Relaxed structures: MgZn2S3

The amount of Cl in MgZn2S3 was varied, by putting it in place of one S atom (next to 3 Mg and 1 Zn) in cells of 48 and 12 atoms. In each cell the atoms and the lattice relaxed.

MgZn2S3 (P63mc), relaxed in r2SCAN+rVV10:
{"group": "P6_3mc", "cell": {"a": 3.855, "c": 18.992}, "sites": [["Mg", "2b", "1/3", "2/3", 0.8335], ["S", "2a", 0, 0, 0.1252], ["S", "2b", "1/3", "2/3", 0.287], ["S", "2b", "1/3", "2/3", 0.9623], ["Zn", "2a", 0, 0, 0.0026], ["Zn", "2b", "1/3", "2/3", 0.1645]]}

Cl substituting for S (next to 3 Mg and 1 Zn) in MgZn2S3 (P63mc), 4.17% Cl, relaxed in r2SCAN:
{"group": "P3m1", "cell": {"a": 7.779, "c": 19.066}, "sites": [["Cl", "1a", 0, 0, 0.7949], ["Mg", "1a", 0, 0, 0.3343], ["Mg", "1b", "1/3", "2/3", 0.8354], ["Mg", "3d", 0.35, 0.175, 0.8378], ["Mg", "3d", 0.5003, 0.0007, 0.3327], ["S", "1a", 0, 0, 0.4641], ["S", "1b", "1/3", "2/3", 0.288], ["S", "1b", "1/3", "2/3", 0.9633], ["S", "1c", "2/3", "1/3", 0.1263], ["S", "1c", "2/3", "1/3", 0.6247], ["S", "3d", 0.0017, 0.5008, 0.7869], ["S", "3d", 0.1668, 0.3335, 0.1263], ["S", "3d", 0.1696, 0.3392, 0.6248], ["S", "3d", 0.3322, 0.1661, 0.2877], ["S", "3d", 0.3325, 0.1662, 0.964], ["S", "3d", 0.5006, 0.0011, 0.4617], ["Zn", "1a", 0, 0, 0.6368], ["Zn", "1b", "1/3", "2/3", 0.1653], ["Zn", "1c", "2/3", "1/3", 0.0036], ["Zn", "1c", "2/3", "1/3", 0.5005], ["Zn", "3d", 0.167, 0.334, 0.0041], ["Zn", "3d", 0.1693, 0.3385, 0.5001], ["Zn", "3d", 0.3331, 0.1666, 0.1649], ["Zn", "3d", 0.5014, 0.0029, 0.6631]]}

Cl substituting for S (next to 3 Mg and 1 Zn) in MgZn2S3 (P63mc), 4.17% Cl, relaxed in PBEsol:
{"group": "P3m1", "cell": {"a": 7.735, "c": 19.005}, "sites": [["Cl", "1a", 0, 0, 0.7925], ["Mg", "1a", 0, 0, 0.3344], ["Mg", "1b", "1/3", "2/3", 0.836], ["Mg", "3d", 0.3496, 0.1748, 0.8381], ["Mg", "3d", 0.5003, 0.0006, 0.333], ["S", "1a", 0, 0, 0.4644], ["S", "1b", "1/3", "2/3", 0.2872], ["S", "1b", "1/3", "2/3", 0.964], ["S", "1c", "2/3", "1/3", 0.1261], ["S", "1c", "2/3", "1/3", 0.6247], ["S", "3d", 0.0019, 0.501, 0.7861], ["S", "3d", 0.1668, 0.3335, 0.1263], ["S", "3d", 0.1697, 0.3394, 0.6247], ["S", "3d", 0.3322, 0.1661, 0.9647], ["S", "3d", 0.3324, 0.1662, 0.2869], ["S", "3d", 0.5006, 0.0011, 0.4623], ["Zn", "1a", 0, 0, 0.6374], ["Zn", "1b", "1/3", "2/3", 0.1649], ["Zn", "1c", "2/3", "1/3", 0.0035], ["Zn", "1c", "2/3", "1/3", 0.5011], ["Zn", "3d", 0.167, 0.3341, 0.0043], ["Zn", "3d", 0.1688, 0.3376, 0.5003], ["Zn", "3d", 0.3333, 0.1667, 0.1646], ["Zn", "3d", 0.5014, 0.0029, 0.6631]]}

Cl substituting for S (next to 3 Mg and 1 Zn) in MgZn2S3 (P63mc), 4.17% Cl, relaxed in r2SCAN+rVV10:
{"group": "P3m1", "cell": {"a": 7.75, "c": 18.997}, "sites": [["Cl", "1a", 0, 0, 0.7935], ["Mg", "1a", 0, 0, 0.3346], ["Mg", "1b", "1/3", "2/3", 0.8356], ["Mg", "3d", 0.3493, 0.1747, 0.8376], ["Mg", "3d", 0.5004, 0.0008, 0.3329], ["S", "1a", 0, 0, 0.4643], ["S", "1b", "1/3", "2/3", 0.2879], ["S", "1b", "1/3", "2/3", 0.9634], ["S", "1c", "2/3", "1/3", 0.1261], ["S", "1c", "2/3", "1/3", 0.6246], ["S", "3d", 0.0019, 0.501, 0.7868], ["S", "3d", 0.1668, 0.3335, 0.1263], ["S", "3d", 0.1696, 0.3392, 0.625], ["S", "3d", 0.3322, 0.1661, 0.9639], ["S", "3d", 0.3322, 0.1661, 0.2876], ["S", "3d", 0.5005, 0.001, 0.4619], ["Zn", "1a", 0, 0, 0.6378], ["Zn", "1b", "1/3", "2/3", 0.1653], ["Zn", "1c", "2/3", "1/3", 0.0033], ["Zn", "1c", "2/3", "1/3", 0.5006], ["Zn", "3d", 0.167, 0.334, 0.0041], ["Zn", "3d", 0.1692, 0.3384, 0.5004], ["Zn", "3d", 0.3332, 0.1666, 0.1649], ["Zn", "3d", 0.5015, 0.0029, 0.663]]}

Cl substituting for S (next to 3 Mg and 1 Zn) in MgZn2S3 (P63mc), 16.7% Cl, spin-polarized, relaxed in r2SCAN:
12
Lattice="3.8318 0 0 -1.9159 3.3184 0 0 0 20.0665" pbc="T T T"
Zn 0 0 0.331
S 0 0 2.689
Zn 0 2.212 3.435
S 0 2.212 5.793
Mg 1.916 1.106 6.672
S 1.916 1.106 9.153
Zn 0 0 9.914
S 0 0 12.279
Zn 1.916 1.106 12.983
Cl 1.916 1.106 15.36
Mg 0 2.212 17.138
S 0 2.212 19.635

Cl substituting for S (next to 3 Mg and 1 Zn) in MgZn2S3 (P63mc), 16.7% Cl, spin-polarized, relaxed in PBEsol:
12
Lattice="3.8153 0 0 -1.9076 3.3041 0 0 0 20.0206" pbc="T T T"
Zn 0 0 0.352
S 0 0 2.691
Zn 0 2.203 3.428
S 0 2.203 5.765
Mg 1.908 1.101 6.664
S 1.908 1.101 9.137
Zn 0 0 9.891
S 0 0 12.235
Zn 1.908 1.101 12.941
Cl 1.908 1.101 15.297
Mg 0 2.203 17.096
S 0 2.203 19.621

Cl substituting for S (next to 3 Mg and 1 Zn) in MgZn2S3 (P63mc), 16.7% Cl, spin-polarized, relaxed in r2SCAN+rVV10:
12
Lattice="3.8159 0 0 -1.9079 3.3046 0 0 0 20.0073" pbc="T T T"
Zn 0 0 0.331
S 0 0 2.679
Zn 0 2.203 3.424
S 0 2.203 5.773
Mg 1.908 1.102 6.656
S 1.908 1.102 9.127
Zn 0 0 9.889
S 0 0 12.243
Zn 1.908 1.102 12.948
Cl 1.908 1.102 15.314
Mg 0 2.203 17.083
S 0 2.203 19.575
